Relaxed structures: YFeAl4

Films of YFeAl4 with (001) faces were cut to different thicknesses. Each has the bulk's composition, and bare surfaces. Indices refer to the conventional cell of the ordered crystal (Pmma). The in-plane lattice was held at the bulk's, and all atoms relaxed.

YFeAl4 (Pmma), relaxed in PBEsol (VASP):
{"group": "Pmma", "cell": {"a": 7.584, "b": 3.973, "c": 6.682}, "sites": [["Al", "2a", 0, 0, 0], ["Al", "2f", 0.25, 0.5, 0.0412], ["Al", "4j", 0.0695, 0.5, 0.694], ["Fe", "2e", 0.25, 0, 0.8064], ["Y", "2e", 0.25, 0, 0.3828]]}

The (001) surface of YFeAl4 (Pmma), 6.7 Å film, relaxed in r2SCAN (VASP):
12
Lattice="7.5942 0 0 0 3.9957 0 0 0 18.0949" pbc="T T F"
Y 1.899 0 6.615
Al 4.319 1.998 6.956
Al 7.072 1.998 6.956
Fe 5.696 0 7.73
Al 1.899 1.998 8.847
Al 0 0 9.047
Al 3.797 0 9.047
Al 5.696 1.998 9.248
Fe 1.899 0 10.365
Al 0.522 1.998 11.139
Al 3.275 1.998 11.139
Y 5.696 0 11.48

The (001) surface of YFeAl4 (Pmma), 6.7 Å film, relaxed in PBEsol (VASP):
12
Lattice="7.5843 0 0 0 3.9731 0 0 0 18.0949" pbc="T T F"
Y 1.896 0 6.638
Al 4.303 1.987 6.931
Al 7.073 1.987 6.931
Fe 5.688 0 7.715
Al 1.896 1.987 8.848
Al 0 0 9.047
Al 3.792 0 9.047
Al 5.688 1.987 9.247
Fe 1.896 0 10.38
Al 0.511 1.987 11.164
Al 3.281 1.987 11.164
Y 5.688 0 11.457

The (001) surface of YFeAl4 (Pmma), 13.3 Å film, relaxed in r2SCAN (VASP):
24
Lattice="7.5942 0 0 0 3.9957 0 0 0 24.7612" pbc="T T F"
Y 1.899 0 6.608
Al 4.34 1.998 6.933
Al 7.051 1.998 6.933
Fe 5.696 0 7.666
Al 1.899 1.998 8.797
Al 3.834 0 9.029
Al 7.558 0 9.029
Al 5.696 1.998 9.268
Fe 1.899 0 10.264
Al 0.52 1.998 11.067
Al 3.277 1.998 11.067
Y 5.696 0 11.634
Y 1.899 0 13.127
Al 4.317 1.998 13.694
Al 7.074 1.998 13.694
Fe 5.696 0 14.497
Al 1.899 1.998 15.493
Al 0.037 0 15.732
Al 3.76 0 15.732
Al 5.696 1.998 15.964
Fe 1.899 0 17.095
Al 0.543 1.998 17.828
Al 3.254 1.998 17.828
Y 5.696 0 18.153

The (001) surface of YFeAl4 (Pmma), 13.3 Å film, relaxed in PBEsol (VASP):
24
Lattice="7.5843 0 0 0 3.9731 0 0 0 24.7612" pbc="T T F"
Y 1.896 0 6.636
Al 4.316 1.987 6.924
Al 7.06 1.987 6.924
Fe 5.688 0 7.667
Al 1.896 1.987 8.799
Al 3.825 0 9.036
Al 7.552 0 9.036
Al 5.688 1.987 9.276
Fe 1.896 0 10.294
Al 0.514 1.987 11.087
Al 3.278 1.987 11.087
Y 5.688 0 11.631
Y 1.896 0 13.13
Al 4.306 1.987 13.674
Al 7.07 1.987 13.674
Fe 5.688 0 14.467
Al 1.896 1.987 15.485
Al 0.032 0 15.725
Al 3.76 0 15.725
Al 5.688 1.987 15.962
Fe 1.896 0 17.094
Al 0.524 1.987 17.837
Al 3.268 1.987 17.837
Y 5.688 0 18.125

The (001) surface of YFeAl4 (Pmma), 20.0 Å film, relaxed in r2SCAN (VASP):
36
Lattice="7.5942 0 0 0 3.9957 0 0 0 31.4275" pbc="T T F"
Y 1.899 0 6.604
Al 4.341 1.998 6.925
Al 7.051 1.998 6.925
Fe 5.696 0 7.665
Al 1.899 1.998 8.789
Al 3.831 0 9.02
Al 7.56 0 9.02
Al 5.696 1.998 9.257
Fe 1.899 0 10.254
Al 0.527 1.998 11.06
Al 3.27 1.998 11.06
Y 5.696 0 11.612
Y 1.899 0 13.147
Al 4.33 1.998 13.684
Al 7.062 1.998 13.684
Fe 5.696 0 14.427
Al 1.899 1.998 15.446
Al 0 0 15.714
Al 3.797 0 15.714
Al 5.696 1.998 15.981
Fe 1.899 0 17
Al 0.533 1.998 17.743
Al 3.265 1.998 17.743
Y 5.696 0 18.28
Y 1.899 0 19.816
Al 4.324 1.998 20.367
Al 7.068 1.998 20.367
Fe 5.696 0 21.173
Al 1.899 1.998 22.17
Al 0.034 0 22.407
Al 3.763 0 22.407
Al 5.696 1.998 22.639
Fe 1.899 0 23.762
Al 0.544 1.998 24.503
Al 3.253 1.998 24.503
Y 5.696 0 24.824

The (001) surface of YFeAl4 (Pmma), 20.0 Å film, relaxed in PBEsol (VASP):
36
Lattice="7.5843 0 0 0 3.9731 0 0 0 31.4275" pbc="T T F"
Y 1.896 0 6.643
Al 4.32 1.987 6.924
Al 7.057 1.987 6.924
Fe 5.688 0 7.675
Al 1.896 1.987 8.8
Al 3.823 0 9.036
Al 7.554 0 9.036
Al 5.688 1.987 9.274
Fe 1.896 0 10.293
Al 0.52 1.987 11.089
Al 3.272 1.987 11.089
Y 5.688 0 11.62
Y 1.896 0 13.155
Al 4.318 1.987 13.675
Al 7.059 1.987 13.675
Fe 5.688 0 14.421
Al 1.896 1.987 15.439
Al 0 0 15.714
Al 3.792 0 15.714
Al 5.688 1.987 15.989
Fe 1.896 0 17.007
Al 0.526 1.987 17.752
Al 3.266 1.987 17.752
Y 5.688 0 18.272
Y 1.896 0 19.808
Al 4.313 1.987 20.338
Al 7.064 1.987 20.338
Fe 5.688 0 21.135
Al 1.896 1.987 22.153
Al 0.031 0 22.391
Al 3.762 0 22.391
Al 5.688 1.987 22.628
Fe 1.896 0 23.753
Al 0.527 1.987 24.503
Al 3.265 1.987 24.503
Y 5.688 0 24.784
